Relaxed structures: ZnAl2S4

In a sheet of ZnAl2S4, every S atom was replaced by O or Se. Each began in the structure of ZnAl2S4, and the atoms and the in-plane lattice relaxed within its symmetry.

A sheet of ZnAl2O4, relaxed in PBEsol (VASP):
7
Lattice="3.0095 0 0 -1.5048 2.6063 0 0 0 20.243" pbc="T T F"
O 0 0 6.674
Al 1.505 0.869 7.266
O 1.505 0.869 8.97
Zn 0 0 10.122
O 0 1.738 11.273
Al 0 1.738 12.977
O 0 0 13.569

A sheet of ZnAl2Se4, relaxed in PBEsol (VASP):
7
Lattice="3.832 0 0 -1.916 3.3186 0 0 0 22.4573" pbc="T T F"
Se 0 0 6.481
Al 1.916 1.106 7.577
Se 1.916 1.106 9.887
Zn 0 0 11.229
Se 0 2.212 12.57
Al 0 2.212 14.88
Se 0 0 15.977

A sheet of ZnAl2Se4, held on the lattice of ZnAl2S4, relaxed in PBEsol (VASP):
7
Lattice="3.639 0 0 -1.8195 3.1515 0 0 0 22.0377" pbc="T T F"
Se 0 0 6.12
Al 1.82 1.05 7.309
Se 1.82 1.05 9.608
Zn 0 0 11.019
Se 0 2.101 12.429
Al 0 2.101 14.729
Se 0 0 15.918
